InPSnS (R3m)

InPSnS was derived from InSbSnS (R3m) by replacing Sb by P.

r2SCAN: meta-GGA DFT (VASP), gave the structure
PBEsol: plane-wave DFT (Quantum ESPRESSO), relaxed for itself
PET-OMat-S: machine-learned potential, relaxed for itself

Computing times, on virtual CPUs of a shared Intel Xeon server
Method | k-points | One run
r2SCAN (VASP) | 10×10×10 | not given
r2SCAN (GPAW) | 10×10×10 | 3.1 min on 8 CPUs
PBEsol (Quantum ESPRESSO) | 10×10×10 | not given
OFR2 (VASP) | 10×10×10 | not given
HSE06 (VASP) | 10×10×10 | not given
PET-OMat-S | n/a | under 1 s on 1 CPU
One run is the wall time to compute the 4-atom cell from scratch, at fixed geometry with those k-points, plus any analysis of its bands, orbitals and charges, which differs between methods. HSE06 (VASP) takes its exact exchange from every second k-point along each axis.

The formation energy's elemental references include orthorhombic P and the S8 molecule. The Fermi velocity is from interpolated bands, which at times puts it 10 to 20% too low. The density of states is a broadened average over interpolated bands, and can be 20% or more from the value at the Fermi level itself.

The crystal is trigonal, R3m (No. 160, hexagonal axes), with a = 4.594 Å, c = 17.143 Å. Its sites are S 3a (0, 0, 0.1403); In 3a (0, 0, 0.9890); Sn 3a (0, 0, 0.4736); P 3a (0, 0, 0.6267).

Property | Method and value
Formation energy (eV/atom) | r2SCAN gives −0.213, PBEsol gives −0.162, PET-OMat-S gives −0.158
Volume per atom (Å³) | r2SCAN gives 26.11, PBEsol gives 25.18, PET-OMat-S gives 27.19
Bulk modulus (GPa) | PET-OMat-S gives 32
Density of states at E_F (states/eV per atom) | r2SCAN gives 0.15, PBEsol gives 0.16
Mean Fermi velocity (10⁵ m/s) | r2SCAN gives 4.9, PBEsol gives 4.7

It has no band gap in r2SCAN. It has none in HSE06 either.

At 0 K, PET-OMat-S finds no imaginary vibration in a supercell of 32 atoms.